Computed properties of Pb2SnS2Se (P3m1)

The starting structure is that of PbS (Fm-3m), with 1/3 of the Pb replaced by Sn and 1/3 of the S replaced by Se in one ordered arrangement.

How was it computed?
PBE: plane-wave DFT (GPAW), gave the structure
HSEsol: hybrid DFT (VASP), at the PBE geometry
MACE-MPA-0: machine-learned potential, relaxed for itself

Computing times, on virtual CPUs of a shared server
Method | k-points | One run
PBE (GPAW) | 7×7×3 | 85 s on 2 CPUs
HSEsol (VASP) | 4×4×2 | not given
MACE-MPA-0 | n/a | under 1 s on 1 CPU
One run is the wall time to compute the 6-atom cell from scratch, at fixed geometry with those k-points, plus any analysis of its bands, orbitals and charges, which differs between methods.

Spin-orbit coupling is left out of the properties listed below, though the crystal holds Pb. The formation energy's elemental references include the S8 molecule.

Where are the atoms?
data_Pb2SnS2Se
_symmetry_space_group_name_H-M 'P3m1'
_symmetry_Int_Tables_number 156
_cell_length_a 4.254
_cell_length_b 4.254
_cell_length_c 10.451
_cell_angle_alpha 90
_cell_angle_beta 90
_cell_angle_gamma 120
loop_
_atom_site_label
_atom_site_fract_x
_atom_site_fract_y
_atom_site_fract_z
S1 0 0 0.4977
S2 0.6667 0.3333 0.1661
Se1 0.3333 0.6667 0.8225
Sn1 0.6667 0.3333 0.6622
Pb1 0 0 0.0105
Pb2 0.3333 0.6667 0.341

Sn has 3 S at 3.00 and 3 Se at 2.97 Å.

What is known of its stability?
The polar vibrations of monochalcogenides of Ge, Sn or Pb are sensitive to the pseudopotential, the basis and, with a narrow gap or none, the k-mesh. Under one functional, two programs can differ on them by tens of cm⁻¹, and even on whether the cell is stable, so a difference between methods needn't come from the functional. At 0 K, PBE finds no imaginary vibration at the zone centre.

What does the calculation predict?
Band gap (eV): PBE gives 0.17, HSEsol gives 0.52
Formation energy (eV/atom): PBE gives −0.503, MACE-MPA-0 gives −0.505
Volume per atom (Å³): PBE gives 27.30, MACE-MPA-0 gives 27.49
Bulk modulus (GPa): PBE gives 41, MACE-MPA-0 gives 44
Shear modulus (GPa): PBE gives 16, MACE-MPA-0 gives 19
Debye temperature from elasticity (K): PBE gives 170, MACE-MPA-0 gives 187
Highest TO phonon at Γ (cm⁻¹): PBE gives 220, MACE-MPA-0 gives 238

The PBE gap is so narrow that the bands may be crossed or inverted.